Relaxed structures: V7Cr

Films of V7Cr with (100) faces were cut to different thicknesses. Each has the bulk's composition, and bare surfaces. Indices refer to the conventional cell of the ordered crystal (I4/mmm). On the cubic axes of the simpler crystal in which V and Cr aren't told apart, (100) is of the type {110}. The in-plane lattice was held at the bulk's, and all atoms relaxed.

The (100) surface of V7Cr (I4/mmm), 4.2 Å film, relaxed in r2SCAN:
16
Lattice="11.8728 0 0 0 4.1818 0 0 0 15.0759" pbc="T T F"
V 5.936 2.091 6.434
V 1.421 0 6.647
V 4.453 0 6.553
V 7.42 0 6.553
V 10.452 0 6.647
V 2.922 2.091 6.597
V 8.95 2.091 6.597
Cr 0 2.091 6.816
Cr 5.936 0 8.26
V 4.516 2.091 8.429
V 7.357 2.091 8.429
V 3.014 0 8.479
V 8.859 0 8.479
V 1.484 2.091 8.523
V 10.389 2.091 8.523
V 0 0 8.642

The (100) surface of V7Cr (I4/mmm), 4.2 Å film, relaxed in PBEsol:
16
Lattice="11.7615 0 0 0 4.1517 0 0 0 15.0759" pbc="T T F"
V 5.881 2.076 6.457
V 4.401 0 6.555
V 7.361 0 6.555
V 2.898 2.076 6.598
V 8.864 2.076 6.598
V 1.411 0 6.657
V 10.351 0 6.657
Cr 0 2.076 6.819
Cr 5.881 0 8.257
V 4.47 2.076 8.419
V 7.291 2.076 8.419
V 2.983 0 8.478
V 8.779 0 8.478
V 1.48 2.076 8.521
V 10.281 2.076 8.521
V 0 0 8.619

The (100) surface of V7Cr (I4/mmm), 4.2 Å film, relaxed in r2SCAN+rVV10:
16
Lattice="11.841 0 0 0 4.1717 0 0 0 15.0759" pbc="T T F"
V 5.921 2.086 6.429
V 4.44 0 6.547
V 7.401 0 6.547
V 1.419 0 6.644
V 10.422 0 6.644
V 2.914 2.086 6.593
V 8.927 2.086 6.593
Cr 0 2.086 6.818
Cr 5.921 0 8.258
V 4.502 2.086 8.432
V 7.339 2.086 8.432
V 3.006 0 8.482
V 8.835 0 8.482
V 1.481 2.086 8.529
V 10.36 2.086 8.529
V 0 0 8.647

The (100) surface of V7Cr (I4/mmm), 6.2 Å film, relaxed in r2SCAN:
24
Lattice="11.8728 0 0 0 4.1818 0 0 0 17.1517" pbc="T T F"
V 1.429 0 6.541
V 10.444 0 6.541
V 2.976 2.091 6.542
V 5.936 2.091 6.509
V 8.897 2.091 6.542
V 4.473 0 6.573
V 7.4 0 6.573
Cr 0 2.091 6.62
V 0 0 8.576
V 2.955 0 8.576
Cr 5.936 0 8.576
V 8.918 0 8.576
V 1.474 2.091 8.576
V 4.478 2.091 8.576
V 7.395 2.091 8.576
V 10.399 2.091 8.576
Cr 0 2.091 10.532
V 1.429 0 10.611
V 4.473 0 10.579
V 7.4 0 10.579
V 10.444 0 10.611
V 2.976 2.091 10.61
V 5.936 2.091 10.643
V 8.897 2.091 10.61

The (100) surface of V7Cr (I4/mmm), 6.2 Å film, relaxed in PBEsol:
24
Lattice="11.7615 0 0 0 4.1517 0 0 0 17.1517" pbc="T T F"
V 1.424 0 6.547
V 10.337 0 6.547
V 5.881 2.076 6.532
V 4.426 0 6.575
V 7.336 0 6.575
Cr 0 2.076 6.631
V 2.941 2.076 6.551
V 8.821 2.076 6.551
V 0 0 8.576
V 2.93 0 8.576
Cr 5.881 0 8.576
V 8.832 0 8.576
V 1.465 2.076 8.576
V 4.433 2.076 8.576
V 7.328 2.076 8.576
V 10.297 2.076 8.576
Cr 0 2.076 10.521
V 1.424 0 10.604
V 4.426 0 10.577
V 7.336 0 10.577
V 10.337 0 10.604
V 2.941 2.076 10.601
V 5.881 2.076 10.62
V 8.821 2.076 10.601

The (100) surface of V7Cr (I4/mmm), 6.2 Å film, relaxed in r2SCAN+rVV10:
24
Lattice="11.841 0 0 0 4.1717 0 0 0 17.1517" pbc="T T F"
V 1.426 0 6.54
V 10.415 0 6.54
V 2.967 2.086 6.54
V 5.921 2.086 6.51
V 8.874 2.086 6.54
V 4.459 0 6.57
V 7.382 0 6.57
Cr 0 2.086 6.619
V 0 0 8.576
V 2.947 0 8.576
Cr 5.921 0 8.576
V 8.894 0 8.576
V 1.471 2.086 8.576
V 4.467 2.086 8.576
V 7.374 2.086 8.576
V 10.37 2.086 8.576
Cr 0 2.086 10.533
V 1.426 0 10.612
V 4.459 0 10.582
V 7.382 0 10.582
V 10.415 0 10.612
V 2.967 2.086 10.612
V 5.921 2.086 10.642
V 8.874 2.086 10.612

The (100) surface of V7Cr (I4/mmm), 8.3 Å film, relaxed in r2SCAN:
32
Lattice="11.8728 0 0 0 4.1818 0 0 0 19.2276" pbc="T T F"
V 5.936 2.091 6.519
V 1.416 0 6.605
V 4.484 0 6.598
V 7.389 0 6.598
V 10.457 0 6.605
V 2.982 2.091 6.614
V 8.891 2.091 6.614
Cr 0 2.091 6.724
Cr 5.936 0 8.516
V 4.474 2.091 8.538
V 7.399 2.091 8.538
V 0 0 8.614
V 2.946 0 8.551
V 8.927 0 8.551
V 1.46 2.091 8.599
V 10.413 2.091 8.599
V 4.477 0 10.629
V 7.396 0 10.629
V 5.936 2.091 10.614
V 1.462 0 10.69
V 10.411 0 10.69
Cr 0 2.091 10.712
V 2.991 2.091 10.677
V 8.882 2.091 10.677
Cr 5.936 0 12.503
V 2.954 0 12.614
V 8.919 0 12.614
V 1.453 2.091 12.63
V 4.52 2.091 12.623
V 7.353 2.091 12.623
V 10.42 2.091 12.63
V 0 0 12.708

The (100) surface of V7Cr (I4/mmm), 8.3 Å film, relaxed in PBEsol:
32
Lattice="11.7615 0 0 0 4.1517 0 0 0 19.2276" pbc="T T F"
V 5.881 2.076 6.546
V 1.411 0 6.612
V 4.435 0 6.606
V 7.327 0 6.606
V 10.351 0 6.612
V 2.947 2.076 6.619
V 8.815 2.076 6.619
Cr 0 2.076 6.735
Cr 5.881 0 8.525
V 4.428 2.076 8.547
V 7.333 2.076 8.547
V 0 0 8.617
V 2.921 0 8.558
V 8.84 0 8.558
V 1.453 2.076 8.603
V 10.309 2.076 8.603
V 4.428 0 10.625
V 7.334 0 10.625
V 5.881 2.076 10.61
V 1.453 0 10.68
V 10.309 0 10.68
Cr 0 2.076 10.702
V 2.96 2.076 10.669
V 8.802 2.076 10.669
Cr 5.881 0 12.493
V 2.934 0 12.608
V 8.828 0 12.608
V 1.446 2.076 12.622
V 4.47 2.076 12.616
V 7.291 2.076 12.616
V 10.315 2.076 12.622
V 0 0 12.682

The (100) surface of V7Cr (I4/mmm), 8.3 Å film, relaxed in r2SCAN+rVV10:
32
Lattice="11.841 0 0 0 4.1717 0 0 0 19.2276" pbc="T T F"
V 5.921 2.086 6.519
V 1.413 0 6.602
V 4.469 0 6.596
V 7.372 0 6.596
V 10.428 0 6.602
V 2.974 2.086 6.609
V 8.867 2.086 6.609
Cr 0 2.086 6.721
Cr 5.921 0 8.521
V 4.462 2.086 8.542
V 7.379 2.086 8.542
V 0 0 8.615
V 2.938 0 8.555
V 8.903 0 8.555
V 1.457 2.086 8.601
V 10.384 2.086 8.601
V 4.464 0 10.627
V 7.377 0 10.627
V 5.921 2.086 10.612
V 1.458 0 10.685
V 10.383 0 10.685
Cr 0 2.086 10.706
V 2.982 2.086 10.673
V 8.859 2.086 10.673
Cr 5.921 0 12.507
V 2.946 0 12.619
V 8.895 0 12.619
V 1.451 2.086 12.631
V 4.508 2.086 12.625
V 7.334 2.086 12.625
V 10.39 2.086 12.631
V 0 0 12.709

The (100) surface of V7Cr (I4/mmm), 10.4 Å film, relaxed in r2SCAN:
40
Lattice="11.8728 0 0 0 4.1818 0 0 0 21.3035" pbc="T T F"
V 5.936 2.091 6.526
V 1.421 0 6.573
V 4.479 0 6.597
V 7.394 0 6.597
V 10.452 0 6.573
V 2.984 2.091 6.585
V 8.889 2.091 6.585
Cr 0 2.091 6.681
V 0 0 8.574
V 2.96 0 8.563
Cr 5.936 0 8.562
V 8.913 0 8.563
V 1.464 2.091 8.589
V 4.484 2.091 8.564
V 7.389 2.091 8.564
V 10.409 2.091 8.589
V 1.456 0 10.652
V 4.49 0 10.652
V 7.383 0 10.652
V 10.417 0 10.652
Cr 0 2.091 10.652
V 2.997 2.091 10.652
V 5.936 2.091 10.652
V 8.875 2.091 10.652
V 0 0 12.729
V 2.96 0 12.74
Cr 5.936 0 12.741
V 8.913 0 12.74
V 1.464 2.091 12.714
V 4.484 2.091 12.739
V 7.389 2.091 12.739
V 10.409 2.091 12.714
Cr 0 2.091 14.623
V 1.421 0 14.731
V 4.479 0 14.707
V 7.394 0 14.707
V 10.452 0 14.731
V 2.984 2.091 14.718
V 8.889 2.091 14.718
V 5.936 2.091 14.777

The (100) surface of V7Cr (I4/mmm), 10.4 Å film, relaxed in PBEsol:
40
Lattice="11.7615 0 0 0 4.1517 0 0 0 21.3035" pbc="T T F"
V 1.414 0 6.592
V 4.432 0 6.613
V 7.33 0 6.613
V 10.347 0 6.592
V 2.949 2.076 6.6
V 5.881 2.076 6.561
V 8.813 2.076 6.6
Cr 0 2.076 6.695
V 0 0 8.589
V 2.934 0 8.576
Cr 5.881 0 8.575
V 8.827 0 8.576
V 1.456 2.076 8.6
V 4.436 2.076 8.579
V 7.325 2.076 8.579
V 10.306 2.076 8.6
V 1.447 0 10.652
V 4.442 0 10.652
V 7.32 0 10.652
V 10.314 0 10.652
Cr 0 2.076 10.652
V 2.962 2.076 10.652
V 5.881 2.076 10.652
V 8.8 2.076 10.652
V 0 0 12.714
V 2.934 0 12.727
Cr 5.881 0 12.728
V 8.827 0 12.727
V 1.456 2.076 12.704
V 4.436 2.076 12.725
V 7.325 2.076 12.725
V 10.306 2.076 12.704
Cr 0 2.076 14.608
V 1.414 0 14.712
V 4.432 0 14.691
V 7.33 0 14.691
V 10.347 0 14.712
V 2.949 2.076 14.703
V 5.881 2.076 14.742
V 8.813 2.076 14.703

The (100) surface of V7Cr (I4/mmm), 10.4 Å film, relaxed in r2SCAN+rVV10:
40
Lattice="11.841 0 0 0 4.1717 0 0 0 21.3035" pbc="T T F"
V 5.921 2.086 6.528
V 1.418 0 6.574
V 4.465 0 6.597
V 7.376 0 6.597
V 10.423 0 6.574
V 2.975 2.086 6.585
V 8.866 2.086 6.585
Cr 0 2.086 6.682
V 0 0 8.579
V 2.952 0 8.569
Cr 5.921 0 8.567
V 8.889 0 8.569
V 1.461 2.086 8.594
V 4.472 2.086 8.569
V 7.37 2.086 8.569
V 10.38 2.086 8.594
V 1.452 0 10.652
V 4.478 0 10.652
V 7.363 0 10.652
V 10.389 0 10.652
Cr 0 2.086 10.652
V 2.988 2.086 10.652
V 5.921 2.086 10.652
V 8.853 2.086 10.652
V 0 0 12.725
V 2.952 0 12.735
Cr 5.921 0 12.737
V 8.889 0 12.735
V 1.461 2.086 12.71
V 4.472 2.086 12.734
V 7.37 2.086 12.734
V 10.38 2.086 12.71
Cr 0 2.086 14.622
V 1.418 0 14.73
V 4.465 0 14.706
V 7.376 0 14.706
V 10.423 0 14.73
V 2.975 2.086 14.719
V 8.866 2.086 14.719
V 5.921 2.086 14.775
